Trigonal TaNI from first principles

The starting structure is that of NbSe2 (P-6m2), with Se replaced by equal parts of N and I and Nb replaced by Ta in one ordered arrangement.

Method
Structure relaxed by PBE+D3(BJ) in the program VASP.

Computing times, on virtual CPUs of a shared server
Method | k-points | One run
PBE+D3(BJ) (VASP) | 11×11×1 | 6.2 min on 1 CPU
One run is the wall time to compute the 12-atom cell from scratch, at fixed geometry with those k-points, plus any analysis of its bands, orbitals and charges, which differs between methods.

The density of states is a broadened average over interpolated bands, and can be 20% or more from the value at the Fermi level itself. The formation energy's elemental references include the I2 molecule.

Structure
data_TaNI
_symmetry_space_group_name_H-M 'P3m1'
_symmetry_Int_Tables_number 156
_cell_length_a 3.315
_cell_length_b 3.315
_cell_length_c 23.922
_cell_angle_alpha 90
_cell_angle_beta 90
_cell_angle_gamma 120
loop_
_atom_site_label
_atom_site_fract_x
_atom_site_fract_y
_atom_site_fract_z
N1 0 0 0.6872
N2 0.6667 0.3333 0.0822
N3 0 0 0.1888
N4 0.3333 0.6667 0.4356
I1 0.6667 0.3333 0.9567
I2 0 0 0.3136
I3 0 0 0.8136
I4 0.3333 0.6667 0.5616
Ta1 0.3333 0.6667 0.0514
Ta2 0.3333 0.6667 0.2203
Ta3 0.6667 0.3333 0.4689
Ta4 0.3333 0.6667 0.7202

Properties
Formation energy (eV/atom): PBE+D3(BJ) gives −0.406
Volume per atom (Å³): PBE+D3(BJ) gives 18.97
Density of states within 0.4 eV of E_F (states/eV per atom): PBE+D3(BJ) gives 0.49

It has no band gap in PBE+D3(BJ), and the states at the Fermi level are mainly Ta d.